Relaxed structures from a DFT study of interstitial C in HfZrO4 (Cmmm)

They can include metastable forms and reference structures, such as a clean host or a free molecule. Learned potentials proposed many of the starting structures, and made any amorphous part.

A periodic cell (CHf12O48Zr12, charge +2), relaxed in r2SCAN:
73
Lattice="6.855 -6.8707 0 -6.855 -6.8707 0 0 0 -9.7154" pbc="T T T"
O -1.378 -10.327 -9.697
Hf 3.39 -10.24 -9.688
O 4.752 -6.853 -9.711
Hf 0.025 -6.786 -9.708
O 2.106 -6.732 -9.678
Hf 3.41 -3.582 -9.653
O -4.791 -6.873 -9.636
O -3.421 -8.994 -8.16
O -0.007 -12.39 -8.085
Zr 0.019 -10.278 -8.13
O 3.415 -8.994 -8.069
O -0.035 -8.142 -8.116
Zr -3.287 -6.9 -8.11
Zr 3.397 -6.904 -8.074
O -0.024 -5.517 -8.066
O -3.406 -4.786 -8.132
O 3.427 -4.768 -8.062
Zr 0.008 -3.386 -8.111
O -0.017 -1.295 -8.121
O 1.368 -10.319 -6.506
Hf -3.412 -10.246 -6.508
O -1.347 -10.247 -6.495
O -4.751 -6.919 -6.52
Hf 0.01 -6.869 -6.45
O 2.076 -6.898 -6.463
O 4.791 -6.877 -6.499
Hf 6.841 -6.869 -6.504
Hf -3.417 -3.521 -6.488
O -1.35 -3.42 -6.49
O 1.344 -3.383 -6.485
O -2.1 -6.917 -6.415
O 3.391 -4.818 -4.998
O 0.074 -12.413 -4.896
Zr 0.023 -10.301 -4.902
O 3.41 -9.014 -4.896
Zr -3.582 -6.942 -4.944
Zr 3.499 -6.945 -4.902
Zr -0.022 -3.387 -4.873
O -3.449 -9.026 -4.81
O 0.017 -8.168 -4.811
O -0.068 -5.534 -4.827
O -3.397 -4.826 -4.812
O 0.021 -1.288 -4.848
O -1.405 -10.475 -3.373
Hf 3.353 -3.699 -3.382
Hf 3.386 -10.261 -3.269
O 2.167 -6.74 -3.288
O -1.376 -3.363 -3.256
Hf -0.025 -13.656 -3.232
O 1.321 -10.259 -3.247
O -4.74 -6.856 -3.227
Hf 0.193 -6.814 -3.232
O 4.78 -6.838 -3.24
O 1.335 -3.459 -3.235
O -1.947 -7.509 -2.819
C -1.955 -8.63 -2.098
Zr -0.123 -10.112 -1.66
O -3.217 -8.934 -1.74
O -0.086 -5.509 -1.659
O 0.046 -12.365 -1.617
O 3.422 -8.958 -1.627
O 0.419 -8.082 -1.577
Zr 3.427 -6.89 -1.595
O 3.424 -4.754 -1.627
O -3.406 -4.704 -1.636
Zr -0.066 -3.368 -1.631
O 0.023 -1.263 -1.626
Zr -3.673 -6.641 -1.513
O -2.1 -6.876 -0.081
Hf -0.056 -13.663 -0.001
O 1.331 -10.273 -0.025
O -1.365 -3.397 -0.003
O 1.358 -3.411 -0.046

A periodic cell (CHf24O96Zr24, charge +2), relaxed in r2SCAN:
145
Lattice="-13.71 0 0 -6.855 -6.8707 9.7154 -6.855 6.8707 9.7154" pbc="T T T"
Hf -6.843 0.001 0.001
Zr -10.237 -0.011 1.56
Zr -3.46 -0.025 1.622
O -15.779 -0.002 3.21
Hf -13.733 0.003 3.215
O -11.623 -0.032 3.222
O -8.951 -0.046 3.26
Hf -6.856 -0.008 3.255
O -4.769 0.004 3.273
Zr -13.73 -3.428 4.845
Zr -10.396 -0.082 4.754
Zr -17.055 0 4.839
O -10.292 -2.169 4.89
O -3.427 -2.108 4.854
O -13.68 -1.31 4.858
O -6.854 -1.309 4.903
O -13.689 1.317 4.852
O -6.925 1.315 4.898
O -10.219 2.037 4.904
O -17.097 2.114 4.851
Hf -10.359 -3.697 6.33
O -8.266 -3.601 6.342
O -4.688 0.076 6.439
Hf -10.275 3.466 6.445
Hf -17.18 -3.431 6.485
O -15.074 -3.415 6.466
O -12.371 -3.449 6.486
O -5.545 -3.395 6.483
O -15.759 -0.002 6.504
Hf -13.716 0.007 6.476
O -11.569 0.007 6.486
Hf -6.651 0.032 6.491
Hf -17.126 3.425 6.486
O -15.04 3.423 6.482
O -12.343 3.427 6.467
O -5.502 3.414 6.476
O -8.202 3.476 6.476
O -8.804 -0.653 6.906
C -8.817 -1.769 7.635
O -10.082 -2.065 7.991
O -13.708 -5.544 8.105
O -6.889 -5.487 8.092
O -17.135 -4.756 8.09
O -10.291 -4.743 8.104
Zr -13.767 -3.433 8.097
Zr -6.994 -3.271 8.072
O -17.138 -2.106 8.101
O -13.67 -1.317 8.096
O -6.452 -1.231 8.146
Zr -17.14 -0.015 8.127
O -13.613 1.312 8.11
O -6.926 1.349 8.059
O -17.116 2.099 8.086
O -10.252 2.159 8.095
Zr -13.691 3.449 8.088
Zr -6.856 3.489 8.089
O -17.136 4.755 8.09
O -10.28 4.773 8.088
O -13.679 5.551 8.093
O -6.855 5.593 8.093
Zr -10.514 0.221 8.226
O -18.472 -6.855 9.712
O -11.621 -6.862 9.712
O -8.946 -6.847 9.735
Hf -6.851 -6.795 9.696
O -19.248 -3.427 9.694
Hf -17.183 -3.44 9.705
O -15.067 -3.435 9.725
O -12.347 -3.403 9.689
O -15.791 -0.019 9.709
Hf -13.758 -0.008 9.738
O -8.96 -0.01 9.659
Hf -20.535 0.07 9.726
O -19.214 3.42 9.701
Hf -17.132 3.413 9.686
O -15.044 3.428 9.695
O -12.341 3.441 9.714
O -8.197 3.468 9.711
Hf -10.298 -3.563 9.815
O -8.234 -3.449 9.764
O -11.65 -0.026 9.801
O -18.453 0.109 9.759
Hf -10.266 3.503 9.757
O -13.707 -5.555 11.347
O -17.138 -4.784 11.322
Zr -20.529 -3.413 11.322
Zr -13.705 -3.437 11.334
O -17.143 -2.136 11.346
O -10.27 -2.13 11.32
O -20.576 -1.29 11.312
O -13.716 -1.333 11.336
O -13.721 1.318 11.336
O -17.107 2.111 11.329
O -10.251 2.107 11.315
Zr -13.713 3.431 11.321
Zr -20.548 3.473 11.329
O -17.137 4.759 11.296
O -20.558 5.575 11.314
O -13.704 5.553 11.343
O -20.547 -5.527 11.35
O -10.305 -4.777 11.378
Zr -17.121 -0.011 11.358
Zr -10.184 -0.023 11.383
O -20.572 1.35 11.355
O -10.284 4.765 11.359
Hf -17.121 -3.496 12.931
O -15.049 -3.445 12.949
O -18.473 -0.038 12.942
O -11.596 -0.017 12.937
O -12.351 3.434 12.925
O -21.911 3.456 12.948
O -19.215 3.471 12.948
Hf -17.126 3.453 12.885
O -15.053 3.463 12.941
O -19.199 -3.453 12.963
O -21.903 -3.414 12.952
O -12.357 -3.435 12.961
Hf -10.269 -3.403 12.998
O -22.625 -0.007 12.99
Hf -20.535 0.005 12.961
O -15.773 -0.019 12.965
Hf -13.681 -0.015 12.958
Hf -10.277 3.408 12.97
O -17.197 2.04 14.446
O -17.139 -2.154 14.544
O -13.661 1.326 14.542
Zr -13.675 3.427 14.547
Zr -20.567 -3.43 14.563
Zr -13.706 -3.409 14.575
O -23.992 -2.107 14.592
O -20.536 -1.318 14.58
O -13.706 -1.312 14.59
Zr -17.125 -0.082 14.556
Zr -10.296 0.005 14.594
O -20.551 1.334 14.569
O -10.298 2.115 14.581
O -22.638 0.003 16.19
Hf -20.557 0.013 16.193
O -18.463 0.042 16.187
O -15.798 0.03 16.172
O -11.631 0.014 16.196
Hf -13.711 0.071 16.204
Zr -23.996 0.002 17.79
Zr -17.117 -0.012 17.811
O -22.633 -0.008 19.411

A periodic cell (CHf24O96Zr24, charge +4), relaxed in r2SCAN:
145
Lattice="-13.71 0 0 -6.855 -6.8707 9.7154 -6.855 6.8707 9.7154" pbc="T T T"
O -4.771 0.007 0.008
Zr -10.283 0.05 1.619
Zr -3.393 0.055 1.621
Hf -13.703 0.01 3.239
O -11.614 0 3.249
O -8.913 -0.031 3.232
O -4.771 0.005 3.233
O -15.78 0.04 3.257
Hf -6.842 0.041 3.332
O -3.479 -2.091 4.828
Zr -13.765 -3.42 4.908
O -10.323 -2.055 4.917
O -6.848 -1.351 4.852
O -13.726 -1.306 4.88
Zr -17.131 0.03 4.853
Zr -10.276 0.069 4.868
O -13.695 1.343 4.86
O -6.84 1.302 4.877
O -3.45 2.135 4.851
O -10.327 2.156 4.881
Zr -6.91 3.419 4.852
O -8.224 -3.461 6.417
O -5.567 -3.41 6.428
Hf -17.198 3.442 6.442
O -15.114 -3.457 6.476
Hf -17.201 -3.374 6.463
O -12.409 -3.425 6.494
Hf -10.344 -3.428 6.515
Hf -13.687 0.045 6.463
O -11.619 0.025 6.485
O -8.915 0.04 6.473
Hf -6.828 -0.02 6.527
O -4.743 0.016 6.519
O -15.777 0.074 6.486
O -15.078 3.411 6.541
O -8.258 3.413 6.482
O -5.554 3.446 6.462
O -12.421 3.463 6.529
Hf -10.346 3.5 6.492
Zr -6.906 3.452 8.048
O -17.175 4.813 8.043
O -13.694 -5.568 8.077
O -6.841 -5.528 8.095
O -17.183 -4.716 8.075
O -10.305 -4.735 8.106
Zr -13.761 -3.45 8.104
Zr -6.857 -3.429 8.111
O -17.109 -2.06 8.113
O -10.269 -2.09 8.089
O -13.78 -1.347 8.052
O -6.88 -1.321 8.11
Zr -10.252 0.024 8.081
Zr -17.086 0.086 8.093
O -6.857 1.333 8.093
O -17.226 2.172 8.107
O -10.398 2.161 8.143
Zr -13.825 3.425 8.098
O -10.331 4.782 8.128
O -13.706 5.521 8.104
O -6.87 5.566 8.075
O -13.644 1.328 8.179
Hf -17.315 3.607 9.635
Hf -20.558 -6.861 9.716
O -8.925 -6.829 9.699
O -15.078 -3.492 9.725
O -19.237 -3.41 9.708
Hf -17.159 -3.433 9.695
O -12.392 -3.433 9.702
Hf -10.293 -3.4 9.723
O -8.21 -3.427 9.71
Hf -13.616 -0.171 9.687
O -11.596 -0.09 9.697
O -18.483 0.008 9.678
O -8.931 0.05 9.722
Hf -6.876 0.022 9.72
O -15.203 3.325 9.716
O -8.236 3.435 9.706
O -19.306 3.469 9.71
Hf -10.219 3.462 9.734
O -15.768 6.843 9.723
O -15.722 0.295 9.893
O -12.446 3.755 10.191
O -13.717 -5.656 11.336
O -20.549 -5.539 11.336
O -17.167 -4.736 11.337
O -10.301 -4.719 11.336
Zr -13.714 -3.53 11.336
Zr -20.586 -3.43 11.338
O -17.124 -2.103 11.336
O -10.271 -2.09 11.336
O -13.743 -1.43 11.335
O -20.536 -1.3 11.336
Zr -17.32 -0.1 11.335
Zr -10.276 0.017 11.335
O -13.454 1.142 11.335
O -20.542 1.346 11.336
O -10.303 2.136 11.335
O -17.191 2.172 11.337
Zr -15.124 2.157 11.346
Zr -20.613 3.457 11.335
C -12.776 4.29 11.331
O -17.208 4.792 11.335
O -10.195 4.804 11.335
O -13.486 5.374 11.332
O -20.584 5.557 11.335
O -12.446 3.751 12.466
O -15.718 0.305 12.769
O -15.075 -3.493 12.946
Hf -10.294 -3.399 12.949
O -22.641 0.049 12.949
Hf -10.22 3.462 12.935
O -21.921 -3.428 12.963
O -19.234 -3.409 12.967
Hf -17.158 -3.431 12.976
O -12.393 -3.431 12.971
Hf -13.613 -0.175 12.982
O -11.596 -0.091 12.973
Hf -20.587 0.022 12.951
O -18.482 0.005 12.992
O -15.206 3.337 12.961
O -21.948 3.434 12.964
O -19.308 3.471 12.963
Hf -17.319 3.616 13.039
O -13.645 1.329 14.489
O -10.399 2.161 14.527
Zr -20.572 -3.429 14.565
O -23.978 -2.091 14.583
O -17.105 -2.058 14.558
O -20.59 -1.322 14.561
O -13.782 -1.347 14.618
Zr -23.961 0.023 14.589
Zr -17.091 0.09 14.579
O -20.569 1.333 14.577
O -17.226 2.174 14.562
Zr -13.828 3.425 14.581
Hf -20.541 -0.02 16.144
O -22.627 0.04 16.198
O -18.453 0.016 16.15
Hf -13.688 0.046 16.206
O -11.62 0.024 16.185
O -15.778 0.076 16.184
Zr -17.13 0.031 17.82
Zr -23.988 0.065 17.803
Hf -20.552 0.044 19.339
O -25.325 0.001 19.422

A periodic cell (CHf12O48Zr12, charge +4), relaxed in r2SCAN:
73
Lattice="6.855 -6.8707 0 -6.855 -6.8707 0 0 0 -9.7154" pbc="T T T"
O 1.337 -10.182 -9.714
O 4.749 -6.876 -9.686
O -2.057 -6.781 -9.702
Hf 0.063 -6.819 -9.673
O -1.376 -3.451 -9.701
Hf 3.405 -3.546 -9.684
O 1.332 -3.446 -9.7
Hf 3.42 -10.135 -9.577
Hf -0.172 -0.216 -9.573
O 0.058 -12.478 -8.154
O -3.435 -8.95 -8.162
Zr -0.015 -10.332 -8.095
O -0.038 -8.212 -8.114
O 0.046 -5.588 -8.051
O -3.473 -4.756 -8.13
Zr 0.006 -3.517 -8.057
O 3.444 -8.963 -8.004
Zr -3.254 -6.859 -8.007
Zr 3.37 -6.828 -8.034
O 3.399 -4.762 -8.047
O 0.025 -1.371 -8.023
Hf 0.045 -13.671 -6.467
O -1.353 -10.33 -6.47
O 1.325 -10.348 -6.47
Hf -3.443 -10.232 -6.471
Hf 0.057 -6.974 -6.454
O -4.727 -6.873 -6.524
O 4.823 -6.846 -6.494
Hf -3.45 -3.521 -6.453
O -1.366 -3.508 -6.462
O 1.336 -3.429 -6.457
O -2.055 -6.858 -6.436
O 2.121 -6.919 -6.416
O 3.462 -8.986 -4.874
Zr 3.553 -6.848 -4.857
O 0.079 -5.572 -4.892
O 3.42 -4.775 -4.899
Zr -0.028 -3.506 -4.855
O 0.051 -1.352 -4.881
O 0.121 -12.469 -4.788
Zr -0.018 -10.326 -4.841
O -3.406 -8.999 -4.809
O 0.012 -8.219 -4.818
Zr -3.509 -6.883 -4.846
O -3.507 -4.767 -4.798
O -1.984 -6.793 -3.378
Hf 3.378 -10.188 -3.327
Hf 0.124 -6.806 -3.286
Hf 3.396 -3.555 -3.267
Hf 0.099 -0.178 -3.316
O -1.349 -10.438 -3.196
O 1.319 -10.199 -3.196
O 2.159 -6.941 -3.247
O 4.881 -6.849 -3.188
O -1.395 -3.503 -3.208
O 1.327 -3.432 -3.227
O -4.65 -6.999 -3.114
Zr -2.978 -7.189 -1.739
Zr -0.064 -10.085 -1.612
O -3.336 -9.094 -1.607
O 3.471 -9.051 -1.609
O -0.258 -8.099 -1.629
Zr 3.446 -6.906 -1.628
O 0.055 -5.546 -1.616
O 3.375 -4.829 -1.611
Zr -0.017 -3.46 -1.607
O 0.003 -1.294 -1.581
O 0.62 -12.337 -1.469
O -3.96 -4.972 -1.474
C -5.007 -5.629 -1.075
O -4.813 -6.621 -0.242
O -1.351 -10.429 -0.017
O 2.099 -6.952 0

A periodic cell (CHf12O48Zr12, charge +4), relaxed in r2SCAN:
73
Lattice="6.855 -6.8707 0 -6.855 -6.8707 0 0 0 -9.7154" pbc="T T T"
O -1.336 -10.271 -9.707
Hf 3.452 -10.222 -9.711
Hf -0.062 -6.953 -9.708
O -2.129 -6.906 -9.705
O 2.029 -6.892 -9.706
O 4.715 -6.872 -9.704
O -4.826 -6.842 -9.706
Hf 6.79 -6.844 -9.702
Hf 3.453 -3.472 -9.707
O -1.335 -3.366 -9.704
O 1.375 -3.405 -9.705
O -0.129 -12.4 -8.072
Zr 0.025 -10.323 -8.14
O -3.354 -8.974 -8.06
O 3.383 -8.978 -8.068
Zr 3.373 -6.86 -8.079
Zr -3.475 -6.824 -8.097
O -0.052 -5.531 -8.15
O -3.374 -4.742 -8.136
O 3.505 -4.72 -8.055
Zr 0.009 -3.437 -8.117
O -0.013 -1.311 -8.089
O -0.061 -8.217 -7.997
O 1.415 -10.423 -6.612
Hf -3.494 -10.199 -6.527
Hf 6.777 -6.925 -6.537
O -4.851 -6.79 -6.467
O -2.138 -6.835 -6.454
Hf -0.073 -6.725 -6.495
Hf -3.339 -3.51 -6.533
O 1.378 -3.482 -6.463
O -1.316 -3.356 -6.459
O 4.706 -7.021 -6.437
O 2.038 -6.719 -6.442
O -1.295 -10.46 -5.981
O 2.969 -9.078 -4.851
O 0.039 -1.245 -4.851
O -0.484 -12.239 -4.838
C -1.48 -11.278 -4.84
Zr 0.678 -9.898 -4.848
O -3.521 -9 -4.843
O 0.07 -8.059 -4.849
Zr 3.341 -7.035 -4.845
Zr -3.499 -6.853 -4.847
O -0.084 -5.455 -4.849
O 4.013 -4.795 -4.823
O -3.431 -4.739 -4.847
Zr 0.011 -3.371 -4.85
O -1.279 -10.453 -3.668
O 4.706 -7.032 -3.256
Hf -3.503 -10.199 -3.165
Hf 6.776 -6.932 -3.162
O -4.853 -6.794 -3.227
O -2.137 -6.837 -3.242
Hf -0.072 -6.725 -3.201
O 2.039 -6.718 -3.25
Hf -3.34 -3.507 -3.163
O 1.374 -3.486 -3.231
O -1.315 -3.353 -3.239
O 1.416 -10.413 -3.079
O -0.069 -8.215 -1.701
O -0.134 -12.408 -1.626
Zr -0.023 -10.328 -1.599
O -3.357 -8.976 -1.631
O 3.394 -8.976 -1.63
Zr 3.378 -6.864 -1.615
Zr -3.474 -6.827 -1.599
O -3.368 -4.744 -1.566
O 3.511 -4.722 -1.637
Zr 0.005 -3.436 -1.577
O -0.011 -1.313 -1.602
O -0.053 -5.53 -1.547
O 1.294 -10.319 -0.01

A periodic cell (CHf12O48Zr12), relaxed in r2SCAN:
73
Lattice="6.855 -6.8707 0 -6.855 -6.8707 0 0 0 -9.7154" pbc="T T T"
O 1.33 -10.372 -9.693
Hf 3.416 -10.305 -9.711
O -5.167 -6.551 -8.829
Zr -0.058 -10.321 -8.088
O -3.434 -8.955 -8.121
O 3.405 -8.987 -8.102
O 0.016 -8.187 -8.104
Zr -3.229 -6.853 -8.1
Zr 3.416 -6.865 -8.072
O 0.038 -5.542 -8.095
O -3.344 -4.756 -8.093
O 3.421 -4.747 -8.097
Zr -0.029 -3.42 -8.098
O -0.113 -1.333 -8.098
O -0.333 -12.366 -8.023
O 1.335 -10.351 -6.502
Hf -3.443 -10.28 -6.479
Hf 3.417 -10.301 -6.474
Hf -6.846 -6.867 -6.481
Hf 0.045 -6.88 -6.481
O 2.108 -6.878 -6.47
O 4.766 -6.936 -6.462
O -1.354 -3.438 -6.462
O 1.335 -3.396 -6.492
O -1.368 -10.228 -6.441
O -4.774 -6.908 -6.44
O -2.025 -6.886 -6.444
O -0.009 -12.42 -4.858
Zr 0.003 -10.306 -4.857
O 0.089 -8.199 -4.866
Zr -3.478 -6.879 -4.898
Zr 3.485 -6.888 -4.859
O 0.075 -5.537 -4.88
O -3.442 -4.766 -4.874
O 3.415 -4.761 -4.88
Zr 0.001 -3.428 -4.86
O -3.442 -8.996 -4.847
O 3.406 -9.005 -4.833
O -0.019 -1.317 -4.845
O -1.977 -6.874 -3.385
Hf 0.076 -6.856 -3.269
O 2.119 -6.874 -3.252
O -1.36 -3.488 -3.252
Hf 3.422 -3.462 -3.255
O -1.35 -10.297 -3.245
O 1.342 -10.34 -3.226
Hf -6.793 -6.871 -3.225
O -4.721 -6.877 -3.239
O 4.794 -6.851 -3.244
Hf -3.437 -3.481 -3.241
O 1.343 -3.409 -3.23
Zr -3.144 -6.916 -1.727
Zr 3.434 -6.889 -1.656
O -0.07 -12.407 -1.611
Zr -0.008 -10.295 -1.617
O -3.39 -8.981 -1.633
O 3.417 -9.014 -1.63
O 0.026 -8.187 -1.639
O 0.029 -5.545 -1.64
O -3.44 -4.822 -1.589
O 3.418 -4.766 -1.616
Zr -0.021 -3.42 -1.626
O -0.154 -1.335 -1.645
C -4.78 -6.957 -0.251
O -1.368 -10.264 -0.021
O -1.948 -6.855 -0.031
Hf 0.091 -6.859 -0.005
O 2.116 -6.878 -0.008
O 4.687 -6.902 -0.009
Hf 6.672 -6.852 -0.005
O -1.361 -3.458 -0.009
O 1.335 -3.389 -0.008
Hf 3.413 -3.442 -0.007

A periodic cell (CHf12O48Zr12), relaxed in r2SCAN:
73
Lattice="6.855 -6.8707 0 -6.855 -6.8707 0 0 0 -9.7154" pbc="T T T"
O -4.799 -6.843 -9.69
O -2.137 -6.765 -9.714
Hf -0.048 -6.793 -9.71
O 1.372 -3.403 -9.691
O 1.407 -10.401 -9.574
O 2.029 -6.735 -9.603
Hf -3.364 -3.673 -9.594
O 3.439 -9.018 -8.18
O -0.056 -12.401 -8.07
Zr -0.059 -10.28 -8.108
O -3.415 -8.999 -8.105
O -0.036 -8.161 -8.131
Zr -3.446 -6.935 -8.082
Zr 3.427 -6.878 -8.099
O -0.066 -5.509 -8.061
O 3.47 -4.756 -8.091
Zr -0.003 -3.393 -8.099
O -0.023 -1.296 -8.13
O -3.38 -4.795 -7.98
O -1.377 -10.284 -6.49
O 1.335 -10.239 -6.483
Hf 3.396 -10.194 -6.471
O -4.798 -6.896 -6.477
O -2.099 -6.938 -6.479
Hf -0.014 -6.869 -6.48
O 2.072 -6.903 -6.472
O 4.754 -6.925 -6.474
Hf 6.83 -6.881 -6.479
Hf 3.408 -3.464 -6.479
O 1.341 -3.414 -6.477
O -1.356 -3.332 -6.481
O -3.371 -4.791 -4.971
O -0.073 -12.405 -4.897
Zr -0.066 -10.281 -4.87
O -3.408 -8.996 -4.855
Zr -3.444 -6.927 -4.873
O -0.058 -5.512 -4.896
O 3.463 -4.757 -4.862
Zr -0.017 -3.393 -4.857
O 3.433 -9.017 -4.771
O -0.038 -8.162 -4.829
Zr 3.435 -6.876 -4.845
O -0.023 -1.294 -4.826
O 1.386 -10.464 -3.413
O -4.799 -6.839 -3.265
O 2.027 -6.784 -3.333
Hf -3.386 -3.667 -3.344
O 1.371 -3.398 -3.269
Hf -0.046 -13.651 -3.229
Hf -3.356 -10.31 -3.237
O -1.299 -10.267 -3.196
O -2.138 -6.771 -3.239
Hf -0.054 -6.795 -3.247
O 4.732 -6.837 -3.21
O -1.338 -3.47 -3.214
O 0.051 -12.35 -1.618
Zr 0.292 -10.16 -1.636
O -3.434 -8.971 -1.618
O 3.561 -9.003 -1.644
C 2.251 -8.756 -1.634
O -0.197 -8.112 -1.622
Zr -3.493 -6.907 -1.619
Zr 3.309 -6.794 -1.607
O 0.043 -5.495 -1.623
O -3.506 -4.768 -1.614
O 3.353 -4.714 -1.624
Zr 0.096 -3.374 -1.625
O -0.007 -1.273 -1.623
O -1.296 -10.272 -0.056
Hf -0.046 -13.658 -0.015
Hf -3.353 -10.32 -0.004
O 4.733 -6.843 -0.019
O -1.334 -3.461 -0.029

A periodic cell (CHf12O48Zr12), relaxed in r2SCAN:
73
Lattice="6.855 -6.8707 0 -6.855 -6.8707 0 0 0 -9.7154" pbc="T T T"
O 1.317 -10.322 -9.693
Hf 3.395 -10.248 -9.694
O 4.736 -6.937 -9.708
O 1.308 -3.539 -9.698
Hf -3.51 -10.056 -9.648
C -4.889 -7.825 -9.585
O -4.803 -6.499 -9.596
O -0.073 -12.444 -8.131
Zr -0.084 -10.341 -8.09
O 3.408 -8.964 -8.073
O -0.028 -8.207 -8.082
Zr -3.253 -6.908 -8.095
Zr 3.413 -6.818 -8.095
O -0.053 -5.584 -8.1
O -3.334 -4.739 -8.096
O 3.404 -4.726 -8.128
Zr -0.054 -3.471 -8.084
O -0.063 -1.353 -8.051
O -3.12 -9.023 -7.887
O -4.763 -6.884 -6.59
Hf -0.009 -13.729 -6.505
O 1.339 -10.322 -6.513
Hf 0.013 -6.882 -6.463
O 2.088 -6.848 -6.481
O 4.768 -6.839 -6.471
Hf -3.437 -3.469 -6.486
O 1.353 -3.455 -6.507
O -1.322 -10.431 -6.398
O -2.063 -6.846 -6.403
O -1.348 -3.454 -6.432
Hf 3.442 -3.517 -6.427
O 0.08 -12.44 -4.864
O 3.414 -8.985 -4.853
O 0.05 -8.213 -4.861
Zr -3.546 -6.899 -4.93
Zr 3.44 -6.897 -4.859
O 0.068 -5.555 -4.861
O -3.499 -4.771 -4.851
Zr 0.036 -3.439 -4.853
O 0.046 -1.322 -4.874
Zr 0.056 -10.325 -4.847
O -3.47 -8.998 -4.84
O 3.415 -4.79 -4.792
O -2.036 -6.847 -3.372
Hf 0.071 -6.882 -3.26
O 4.782 -6.836 -3.255
O -1.351 -3.481 -3.269
O -1.339 -10.324 -3.25
O 1.352 -10.325 -3.196
Hf 3.427 -10.282 -3.238
Hf -6.841 -6.878 -3.25
O -4.732 -6.862 -3.181
O 2.106 -6.861 -3.22
O 1.345 -3.454 -3.202
Hf 3.435 -3.457 -3.201
Zr -3.181 -6.79 -1.784
O -3.403 -8.902 -1.679
O -0.135 -1.36 -1.715
O -0.024 -12.45 -1.621
Zr -0.034 -10.335 -1.602
O 3.42 -8.961 -1.626
O -0.008 -8.206 -1.643
Zr 3.456 -6.796 -1.617
O -0.068 -5.583 -1.631
O -3.396 -4.748 -1.605
Zr -0.033 -3.457 -1.618
O 3.435 -4.698 -1.544
O -1.389 -10.254 -0.015
O -2.052 -6.911 -0.045
Hf 0.047 -6.909 -0.004
O 2.08 -6.87 -0.011
Hf 6.767 -6.949 -0.04
O -1.369 -3.41 -0.002

A periodic cell (CHf12O48Zr12, charge -1, atomic moments summing to 0.7 μB), relaxed in r2SCAN:
73
Lattice="6.855 -6.8707 0 -6.855 -6.8707 0 0 0 -9.7154" pbc="T T T"
O -4.758 -6.899 -9.705
O -3.372 -9.017 -8.152
O 0.025 -8.286 -8.231
O 0.003 -12.468 -8.115
Zr -0.02 -10.385 -8.136
O 3.456 -9.042 -8.146
Zr -3.387 -6.91 -8.11
Zr 3.505 -6.927 -8.128
O -0.006 -5.616 -8.14
O -3.419 -4.805 -8.096
O 3.409 -4.805 -8.101
Zr 0.003 -3.511 -8.11
O -0.054 -1.357 -8.132
Hf 0.028 -7.06 -6.581
O 2.104 -7.076 -6.615
O 1.363 -3.278 -6.582
O -1.355 -10.338 -6.518
O 1.334 -10.334 -6.512
O -4.757 -6.901 -6.506
O -2.049 -6.905 -6.481
O 4.761 -6.893 -6.453
Hf -3.438 -3.455 -6.497
O -1.361 -3.45 -6.502
Hf 3.396 -3.439 -6.512
Hf -0.008 -0.054 -6.505
C 0.488 -5.542 -5.057
O -0.011 -12.453 -4.887
Zr -0.018 -10.378 -4.886
O -3.438 -9.01 -4.886
O 3.386 -8.998 -4.9
O -0.097 -8.287 -4.899
Zr -3.43 -6.888 -4.86
Zr 3.26 -6.866 -4.889
O -3.427 -4.772 -4.857
O 3.399 -4.779 -4.893
Zr -0.027 -3.394 -4.883
O 0.071 -1.302 -4.886
O -0.671 -5.316 -4.324
O -1.361 -10.359 -3.257
O 1.333 -10.321 -3.269
Hf 3.431 -10.278 -3.255
Hf -0.012 -6.979 -3.284
O -4.786 -6.876 -3.264
O 4.744 -6.904 -3.309
Hf 3.407 -3.444 -3.26
Hf -0.034 -0.035 -3.26
O -2.129 -7.09 -3.219
O 2.081 -7.046 -3.18
O 1.339 -3.435 -3.242
O -1.388 -3.188 -3.182
O 0.018 -5.588 -1.663
O -3.397 -4.799 -1.68
O 3.411 -4.801 -1.664
Zr -0.023 -3.473 -1.654
O -0.006 -12.459 -1.648
Zr 0.001 -10.352 -1.648
O -3.459 -9.035 -1.615
O 3.387 -9.025 -1.587
O 0.004 -8.257 -1.625
Zr -3.434 -6.915 -1.641
Zr 3.458 -6.915 -1.645
O 0.049 -1.341 -1.629
Hf 0.034 -6.883 -0.067
O -1.359 -10.39 -0.038
O 1.346 -10.41 -0.029
O -2.069 -6.883 -0.037
O 2.112 -6.881 -0.02
O 4.809 -6.907 -0.045
Hf -3.427 -3.51 -0.023
O -1.352 -3.485 -0.029
O 1.339 -3.468 -0.014
Hf 3.411 -3.502 -0.027
Hf 0.032 -0.052 -0.024
